Relaxed structures: Sb6S3Se2Te4

Hydrostatic pressure was applied to Sb6S3Se2Te4. The atoms and the lattice relaxed at each pressure.

Sb6S3Se2Te4 (Cm), relaxed in rVV10 (our DFT code):
{"group": "Cm", "cell": {"a": 21.762, "b": 4.189, "c": 10.323, "beta": 105.15}, "sites": [["S", "2a", 0.0011, 0, 0.0111], ["S", "2a", 0.405, 0, 0.6731], ["S", "2a", 0.4327, 0.5, 0.3246], ["Sb", "2a", 0.0253, 0.5, 0.8132], ["Sb", "2a", 0.1305, 0, 0.2022], ["Sb", "2a", 0.1966, 0, 0.7988], ["Sb", "2a", 0.3105, 0.5, 0.196], ["Sb", "2a", 0.3706, 0.5, 0.8156], ["Sb", "2a", 0.4673, 0, 0.1821], ["Se", "2a", 0.0915, 0.5, 0.3551], ["Se", "2a", 0.3337, 0, 0.99], ["Te", "2a", 0.059, 0, 0.6328], ["Te", "2a", 0.1667, 0.5, 0.0081], ["Te", "2a", 0.2359, 0.5, 0.6262], ["Te", "2a", 0.2737, 0, 0.3709]]}

Sb6S3Se2Te4 (Cm), relaxed in r2SCAN+D3(BJ) (our DFT code):
{"group": "Cm", "cell": {"a": 21.251, "b": 4.095, "c": 10.383, "beta": 104.84}, "sites": [["S", "2a", 0.0018, 0, 0.0115], ["S", "2a", 0.405, 0, 0.6813], ["S", "2a", 0.4327, 0.5, 0.3169], ["Sb", "2a", 0.0258, 0.5, 0.8192], ["Sb", "2a", 0.1293, 0, 0.1951], ["Sb", "2a", 0.198, 0, 0.8048], ["Sb", "2a", 0.3097, 0.5, 0.1915], ["Sb", "2a", 0.3701, 0.5, 0.8199], ["Sb", "2a", 0.4671, 0, 0.1778], ["Se", "2a", 0.0907, 0.5, 0.3449], ["Se", "2a", 0.3333, 0, 0.9908], ["Te", "2a", 0.06, 0, 0.6432], ["Te", "2a", 0.1669, 0.5, 0.0066], ["Te", "2a", 0.237, 0.5, 0.6342], ["Te", "2a", 0.2726, 0, 0.3622]]}

Sb6S3Se2Te4 (Cm), relaxed in optB88-vdW (CP2K):
{"group": "Cm", "cell": {"a": 21.777, "b": 4.195, "c": 10.417, "beta": 105.12}, "sites": [["S", "2a", 0.0009, 0, 0.0102], ["S", "2a", 0.4047, 0, 0.6745], ["S", "2a", 0.4331, 0.5, 0.3232], ["Sb", "2a", 0.0253, 0.5, 0.8159], ["Sb", "2a", 0.1306, 0, 0.2015], ["Sb", "2a", 0.1966, 0, 0.8], ["Sb", "2a", 0.3106, 0.5, 0.1935], ["Sb", "2a", 0.3706, 0.5, 0.8171], ["Sb", "2a", 0.4672, 0, 0.1804], ["Se", "2a", 0.0914, 0.5, 0.3525], ["Se", "2a", 0.3337, 0, 0.9905], ["Te", "2a", 0.0588, 0, 0.6359], ["Te", "2a", 0.1668, 0.5, 0.0081], ["Te", "2a", 0.236, 0.5, 0.6286], ["Te", "2a", 0.2737, 0, 0.3679]]}

Sb6S3Se2Te4 (Cm), at 1.5 GPa, relaxed in rVV10 (our DFT code):
{"group": "Cm", "cell": {"a": 21.588, "b": 4.154, "c": 10.079, "beta": 105.08}, "sites": [["S", "2a", 0.0013, 0, 0.0134], ["S", "2a", 0.405, 0, 0.6623], ["S", "2a", 0.4324, 0.5, 0.3331], ["Sb", "2a", 0.0254, 0.5, 0.8118], ["Sb", "2a", 0.1299, 0, 0.2061], ["Sb", "2a", 0.1968, 0, 0.7979], ["Sb", "2a", 0.3106, 0.5, 0.1959], ["Sb", "2a", 0.3707, 0.5, 0.8087], ["Sb", "2a", 0.4671, 0, 0.1867], ["Se", "2a", 0.0915, 0.5, 0.3639], ["Se", "2a", 0.3343, 0, 0.9879], ["Te", "2a", 0.0593, 0, 0.6279], ["Te", "2a", 0.1663, 0.5, 0.0094], ["Te", "2a", 0.2354, 0.5, 0.6206], ["Te", "2a", 0.274, 0, 0.3744]]}

Sb6S3Se2Te4 (Cm), at 1.5 GPa, relaxed in r2SCAN+D3(BJ) (our DFT code):
{"group": "Cm", "cell": {"a": 21.096, "b": 4.062, "c": 10.079, "beta": 104.77}, "sites": [["S", "2a", 0.0018, 0, 0.0135], ["S", "2a", 0.4052, 0, 0.6688], ["S", "2a", 0.4323, 0.5, 0.327], ["Sb", "2a", 0.0258, 0.5, 0.8167], ["Sb", "2a", 0.1291, 0, 0.2009], ["Sb", "2a", 0.198, 0, 0.8022], ["Sb", "2a", 0.3099, 0.5, 0.1927], ["Sb", "2a", 0.3704, 0.5, 0.8121], ["Sb", "2a", 0.4669, 0, 0.1833], ["Se", "2a", 0.0906, 0.5, 0.3561], ["Se", "2a", 0.334, 0, 0.9886], ["Te", "2a", 0.0603, 0, 0.636], ["Te", "2a", 0.1664, 0.5, 0.008], ["Te", "2a", 0.2362, 0.5, 0.6256], ["Te", "2a", 0.2731, 0, 0.3685]]}

Sb6S3Se2Te4 (Cm), at 1.5 GPa, relaxed in optB88-vdW (CP2K):
{"group": "Cm", "cell": {"a": 21.613, "b": 4.161, "c": 10.129, "beta": 105.06}, "sites": [["S", "2a", 0.0674, 0, 0.6669], ["S", "2a", 0.0951, 0.5, 0.3378], ["S", "2a", 0.4987, 0.5, 0.9869], ["Sb", "2a", 0.033, 0.5, 0.8143], ["Sb", "2a", 0.1292, 0, 0.1904], ["Sb", "2a", 0.1894, 0, 0.8057], ["Sb", "2a", 0.3032, 0.5, 0.2011], ["Sb", "2a", 0.3701, 0.5, 0.7942], ["Sb", "2a", 0.4747, 0, 0.1868], ["Se", "2a", 0.1657, 0.5, 0.0121], ["Se", "2a", 0.4087, 0, 0.6374], ["Te", "2a", 0.226, 0.5, 0.6274], ["Te", "2a", 0.2644, 0, 0.378], ["Te", "2a", 0.3337, 0, 0.9905], ["Te", "2a", 0.4408, 0.5, 0.3704]]}

Sb6S3Se2Te4 (Cm), at 3 GPa, relaxed in rVV10 (our DFT code):
{"group": "Cm", "cell": {"a": 21.448, "b": 4.122, "c": 9.901, "beta": 105.04}, "sites": [["S", "2a", 0.0681, 0, 0.6602], ["S", "2a", 0.0948, 0.5, 0.3462], ["S", "2a", 0.4987, 0.5, 0.9845], ["Sb", "2a", 0.0332, 0.5, 0.8097], ["Sb", "2a", 0.1288, 0, 0.1967], ["Sb", "2a", 0.1894, 0, 0.8053], ["Sb", "2a", 0.3028, 0.5, 0.2023], ["Sb", "2a", 0.3706, 0.5, 0.7913], ["Sb", "2a", 0.4747, 0, 0.1884], ["Se", "2a", 0.1651, 0.5, 0.0142], ["Se", "2a", 0.4085, 0, 0.6297], ["Te", "2a", 0.226, 0.5, 0.6244], ["Te", "2a", 0.2647, 0, 0.3831], ["Te", "2a", 0.334, 0, 0.9897], ["Te", "2a", 0.4405, 0.5, 0.3743]]}

Sb6S3Se2Te4 (Cm), at 3 GPa, relaxed in r2SCAN+D3(BJ) (our DFT code):
{"group": "Cm", "cell": {"a": 20.936, "b": 4.036, "c": 9.89, "beta": 104.67}, "sites": [["S", "2a", 0.0018, 0, 0.0152], ["S", "2a", 0.4051, 0, 0.6598], ["S", "2a", 0.432, 0.5, 0.3337], ["Sb", "2a", 0.0258, 0.5, 0.8161], ["Sb", "2a", 0.129, 0, 0.2048], ["Sb", "2a", 0.1981, 0, 0.8012], ["Sb", "2a", 0.3101, 0.5, 0.1923], ["Sb", "2a", 0.3706, 0.5, 0.8061], ["Sb", "2a", 0.4668, 0, 0.1868], ["Se", "2a", 0.0907, 0.5, 0.3634], ["Se", "2a", 0.3346, 0, 0.9869], ["Te", "2a", 0.0603, 0, 0.6326], ["Te", "2a", 0.1661, 0.5, 0.0091], ["Te", "2a", 0.2357, 0.5, 0.6206], ["Te", "2a", 0.2734, 0, 0.3714]]}

Sb6S3Se2Te4 (Cm), at 3 GPa, relaxed in optB88-vdW (CP2K):
{"group": "Cm", "cell": {"a": 21.452, "b": 4.13, "c": 9.943, "beta": 104.97}, "sites": [["S", "2a", 0.0678, 0, 0.6599], ["S", "2a", 0.095, 0.5, 0.3468], ["S", "2a", 0.4986, 0.5, 0.9846], ["Sb", "2a", 0.0332, 0.5, 0.8104], ["Sb", "2a", 0.1289, 0, 0.1962], ["Sb", "2a", 0.1893, 0, 0.8065], ["Sb", "2a", 0.3028, 0.5, 0.2014], ["Sb", "2a", 0.3706, 0.5, 0.7913], ["Sb", "2a", 0.4748, 0, 0.1873], ["Se", "2a", 0.1651, 0.5, 0.0143], ["Se", "2a", 0.4087, 0, 0.6307], ["Te", "2a", 0.2258, 0.5, 0.6256], ["Te", "2a", 0.2647, 0, 0.3821], ["Te", "2a", 0.3341, 0, 0.9896], ["Te", "2a", 0.4406, 0.5, 0.3731]]}

Sb6S3Se2Te4 (Cm), at 4.5 GPa, relaxed in rVV10 (our DFT code):
{"group": "Cm", "cell": {"a": 21.29, "b": 4.092, "c": 9.773, "beta": 104.93}, "sites": [["S", "2a", 0.0013, 0, 0.0179], ["S", "2a", 0.4053, 0, 0.6464], ["S", "2a", 0.4315, 0.5, 0.3453], ["Sb", "2a", 0.0252, 0.5, 0.8122], ["Sb", "2a", 0.129, 0, 0.2106], ["Sb", "2a", 0.1976, 0, 0.798], ["Sb", "2a", 0.3107, 0.5, 0.1932], ["Sb", "2a", 0.3715, 0.5, 0.7984], ["Sb", "2a", 0.4666, 0, 0.1935], ["Se", "2a", 0.0915, 0.5, 0.3752], ["Se", "2a", 0.3355, 0, 0.9836], ["Te", "2a", 0.0596, 0, 0.6248], ["Te", "2a", 0.1657, 0.5, 0.011], ["Te", "2a", 0.2351, 0.5, 0.6141], ["Te", "2a", 0.274, 0, 0.3759]]}

Sb6S3Se2Te4 (Cm), at 4.5 GPa, relaxed in r2SCAN+D3(BJ) (our DFT code):
{"group": "Cm", "cell": {"a": 20.78, "b": 4.011, "c": 9.749, "beta": 104.51}, "sites": [["S", "2a", 0.0019, 0, 0.0179], ["S", "2a", 0.4051, 0, 0.6516], ["S", "2a", 0.4317, 0.5, 0.3397], ["Sb", "2a", 0.0255, 0.5, 0.8162], ["Sb", "2a", 0.1285, 0, 0.2073], ["Sb", "2a", 0.1985, 0, 0.801], ["Sb", "2a", 0.3102, 0.5, 0.1914], ["Sb", "2a", 0.3709, 0.5, 0.8005], ["Sb", "2a", 0.4667, 0, 0.1904], ["Se", "2a", 0.0906, 0.5, 0.3691], ["Se", "2a", 0.3352, 0, 0.9845], ["Te", "2a", 0.0604, 0, 0.6311], ["Te", "2a", 0.1657, 0.5, 0.0099], ["Te", "2a", 0.2354, 0.5, 0.6168], ["Te", "2a", 0.2735, 0, 0.3726]]}

Sb6S3Se2Te4 (Cm), at 4.5 GPa, relaxed in optB88-vdW (CP2K):
{"group": "Cm", "cell": {"a": 21.304, "b": 4.102, "c": 9.795, "beta": 104.87}, "sites": [["S", "2a", 0.0013, 0, 0.0179], ["S", "2a", 0.4051, 0, 0.6454], ["S", "2a", 0.4317, 0.5, 0.346], ["Sb", "2a", 0.025, 0.5, 0.8129], ["Sb", "2a", 0.129, 0, 0.2109], ["Sb", "2a", 0.1977, 0, 0.7986], ["Sb", "2a", 0.3108, 0.5, 0.192], ["Sb", "2a", 0.3715, 0.5, 0.7986], ["Sb", "2a", 0.4666, 0, 0.1932], ["Se", "2a", 0.0913, 0.5, 0.3747], ["Se", "2a", 0.3356, 0, 0.9833], ["Te", "2a", 0.0596, 0, 0.6257], ["Te", "2a", 0.1656, 0.5, 0.0112], ["Te", "2a", 0.2351, 0.5, 0.6147], ["Te", "2a", 0.2742, 0, 0.3748]]}
